Relaxed structures: CsCl

Biaxial strain was applied to CsCl in the (111) plane. Positive strain is tensile. The atoms and the rest of the lattice relaxed, so that the only stress is the imposed one.

CsCl (Pm-3m), relaxed in PW91 (GPAW):
{"group": "Pm-3m", "cell": {"a": 4.184}, "sites": [["Cl", "1b", 0.5, 0.5, 0.5], ["Cs", "1a", 0, 0, 0]]}

CsCl (Pm-3m), relaxed in revPBE+D3 (SIESTA):
{"group": "Pm-3m", "cell": {"a": 4.263}, "sites": [["Cl", "1b", 0.5, 0.5, 0.5], ["Cs", "1a", 0, 0, 0]]}

CsCl (Pm-3m), -1% biaxial strain in the (111) plane, relaxed in PBEsol (Quantum ESPRESSO):
{"group": "R-3m", "cell": {"a": 5.688, "c": 7.1}, "sites": [["Cl", "3b", 0, 0, 0.5], ["Cs", "3a", 0, 0, 0]]}

CsCl (Pm-3m), -1% biaxial strain in the (111) plane, relaxed in PW91 (GPAW):
{"group": "R-3m", "cell": {"a": 5.858, "c": 7.33}, "sites": [["Cl", "3b", 0, 0, 0.5], ["Cs", "3a", 0, 0, 0]]}

CsCl (Pm-3m), -1% biaxial strain in the (111) plane, relaxed in revPBE+D3 (SIESTA):
{"group": "R-3m", "cell": {"a": 5.969, "c": 7.442}, "sites": [["Cl", "3b", 0, 0, 0.5], ["Cs", "3a", 0, 0, 0]]}

CsCl (Pm-3m), -0.5% biaxial strain in the (111) plane, relaxed in PBEsol (Quantum ESPRESSO):
{"group": "R-3m", "cell": {"a": 5.717, "c": 7.066}, "sites": [["Cl", "3b", 0, 0, 0.5], ["Cs", "3a", 0, 0, 0]]}

CsCl (Pm-3m), -0.5% biaxial strain in the (111) plane, relaxed in PW91 (GPAW):
{"group": "R-3m", "cell": {"a": 5.888, "c": 7.287}, "sites": [["Cl", "3b", 0, 0, 0.5], ["Cs", "3a", 0, 0, 0]]}

CsCl (Pm-3m), -0.5% biaxial strain in the (111) plane, relaxed in revPBE+D3 (SIESTA):
{"group": "R-3m", "cell": {"a": 5.999, "c": 7.412}, "sites": [["Cl", "3b", 0, 0, 0.5], ["Cs", "3a", 0, 0, 0]]}

CsCl (Pm-3m), +0.5% biaxial strain in the (111) plane, relaxed in PBEsol (Quantum ESPRESSO):
{"group": "R-3m", "cell": {"a": 5.775, "c": 7.009}, "sites": [["Cl", "3b", 0, 0, 0.5], ["Cs", "3a", 0, 0, 0]]}

CsCl (Pm-3m), +0.5% biaxial strain in the (111) plane, relaxed in PW91 (GPAW):
{"group": "R-3m", "cell": {"a": 5.947, "c": 7.214}, "sites": [["Cl", "3b", 0, 0, 0.5], ["Cs", "3a", 0, 0, 0]]}

CsCl (Pm-3m), +0.5% biaxial strain in the (111) plane, relaxed in revPBE+D3 (SIESTA):
{"group": "R-3m", "cell": {"a": 6.059, "c": 7.358}, "sites": [["Cl", "3b", 0, 0, 0.5], ["Cs", "3a", 0, 0, 0]]}

CsCl (Pm-3m), +1% biaxial strain in the (111) plane, relaxed in PBEsol (Quantum ESPRESSO):
{"group": "R-3m", "cell": {"a": 5.803, "c": 6.983}, "sites": [["Cl", "3b", 0, 0, 0.5], ["Cs", "3a", 0, 0, 0]]}

CsCl (Pm-3m), +1% biaxial strain in the (111) plane, relaxed in PW91 (GPAW):
{"group": "R-3m", "cell": {"a": 5.977, "c": 7.181}, "sites": [["Cl", "3b", 0, 0, 0.5], ["Cs", "3a", 0, 0, 0]]}

CsCl (Pm-3m), +1% biaxial strain in the (111) plane, relaxed in revPBE+D3 (SIESTA):
{"group": "R-3m", "cell": {"a": 6.09, "c": 7.329}, "sites": [["Cl", "3b", 0, 0, 0.5], ["Cs", "3a", 0, 0, 0]]}

CsCl (Pm-3m), +1% biaxial strain in the (111) plane, other dimensions held, relaxed in PBEsol (Quantum ESPRESSO):
{"group": "R-3m", "cell": {"a": 5.803, "c": 7.037}, "sites": [["Cl", "3b", 0, 0, 0.5], ["Cs", "3a", 0, 0, 0]]}

CsCl (Pm-3m), +1% biaxial strain in the (111) plane, other dimensions held, relaxed in PW91 (GPAW):
{"group": "R-3m", "cell": {"a": 5.977, "c": 7.248}, "sites": [["Cl", "3b", 0, 0, 0.5], ["Cs", "3a", 0, 0, 0]]}

CsCl (Pm-3m), +1% biaxial strain in the (111) plane, other dimensions held, relaxed in revPBE+D3 (SIESTA):
{"group": "R-3m", "cell": {"a": 6.09, "c": 7.384}, "sites": [["Cl", "3b", 0, 0, 0.5], ["Cs", "3a", 0, 0, 0]]}
